Cu2ZnGeSe4 (Aem2)

This crystal was derived from Cu2ZnGeSe4 (I-42m) by rearranging the Cu and Zn atoms into a pattern of space group Aem2.

We optimised the atoms and lattice with plane-wave r2SCAN in VASP, keeping the symmetry. We then ran the hybrid HSE06 (VASP) on the result. For comparison we relaxed it with PBEsol (GPAW).

Computing times, on virtual CPUs of a shared Intel Xeon server
Method | k-points | One run
r2SCAN (VASP) | 4×4×4 | not given
r2SCAN (GPAW) | 4×4×4 | 10 min on 8 CPUs
PBEsol (GPAW) | 4×4×4 | 6 min on 6 CPUs
TM (VASP) | 4×4×4 | not given
HSE06 (VASP) | 3×3×2 | not given
sX-LDA (VASP) | 3×3×2 | not given
One run is the wall time to compute the 16-atom cell from scratch, at fixed geometry with those k-points, plus any analysis of its bands, orbitals and charges, which differs between methods.

The crystal is orthorhombic (Aem2). Its primitive cell in extended XYZ format, in Å:
16
Lattice="-2.8035 2.8035 5.5556 2.8035 -2.8035 5.5556 5.6014 5.6014 0" pbc="T T T"
Cu -0.001 2.802 8.273
Cu 2.802 -0.001 8.273
Cu 0.031 0.031 11.111
Cu 2.77 2.77 5.555
Zn 2.799 5.603 2.843
Zn 5.603 2.799 2.843
Ge 0.031 0.031 5.555
Ge 2.77 2.77 11.111
Se 1.441 -1.358 4.17
Se 1.355 4.163 4.17
Se 1.414 1.414 1.401
Se 4.192 4.192 6.922
Se -1.358 1.441 4.17
Se 4.163 1.355 4.17
Se 1.387 1.387 6.956
Se 4.21 4.21 1.366

Zn has 4 Se at 2.43 to 2.47 Å; Cu has 4 Se at 2.38 to 2.43 Å; Ge has 4 Se at 2.37 to 2.45 Å.

Property | r2SCAN | HSE06 | PBEsol
Band gap (eV) | 0.09 | 0.83 | 0.00
Formation energy (eV/atom) | −0.436 | n/a | −0.338
Volume per atom (Å³) | 21.81 | n/a | 21.53

The r2SCAN gap is so narrow that the bands may be crossed or inverted.

A sample of this composition has been made, with a cell that fits I-4 (quoted by Rondiya et al., 2021).

At 0 K, the machine-learned potential PET-MAD-S 1.6 finds no imaginary vibration in a supercell of 64 atoms. In r2SCAN another ordering, of space group C2, lies 7 meV/atom lower.